Relaxed structures: AuAl2

In AuAl2, every Al atom was replaced by Ga, Cd or In. Each began in the structure of AuAl2, and the atoms and the lattice relaxed within its symmetry.

AuCd2 (Fm-3m), relaxed in PBEsol (VASP):
{"group": "Fm-3m", "cell": {"a": 6.449}, "sites": [["Au", "4a", 0, 0, 0], ["Cd", "8c", 0.25, 0.25, 0.25]]}

AuCd2 (Fm-3m), relaxed in PBE (GPAW):
{"group": "Fm-3m", "cell": {"a": 6.58}, "sites": [["Au", "4a", 0, 0, 0], ["Cd", "8c", 0.25, 0.25, 0.25]]}

AuCd2 (Fm-3m), relaxed in r2SCAN (GPAW):
{"group": "Fm-3m", "cell": {"a": 6.502}, "sites": [["Au", "4a", 0, 0, 0], ["Cd", "8c", 0.25, 0.25, 0.25]]}

AuIn2 (Fm-3m), relaxed in PBE (GPAW):
{"group": "Fm-3m", "cell": {"a": 6.669}, "sites": [["Au", "4a", 0, 0, 0], ["In", "8c", 0.25, 0.25, 0.25]]}

AuGa2 (Fm-3m), held on the lattice of AuAl2, relaxed in PBEsol (VASP):
{"group": "Fm-3m", "cell": {"a": 6.001}, "sites": [["Au", "4a", 0, 0, 0], ["Ga", "8c", 0.25, 0.25, 0.25]]}

AuGa2 (Fm-3m), held on the lattice of AuAl2, relaxed in PBE (GPAW):
{"group": "Fm-3m", "cell": {"a": 6.068}, "sites": [["Au", "4a", 0, 0, 0], ["Ga", "8c", 0.25, 0.25, 0.25]]}

AuGa2 (Fm-3m), held on the lattice of AuAl2, relaxed in r2SCAN (GPAW):
{"group": "Fm-3m", "cell": {"a": 6.022}, "sites": [["Au", "4a", 0, 0, 0], ["Ga", "8c", 0.25, 0.25, 0.25]]}
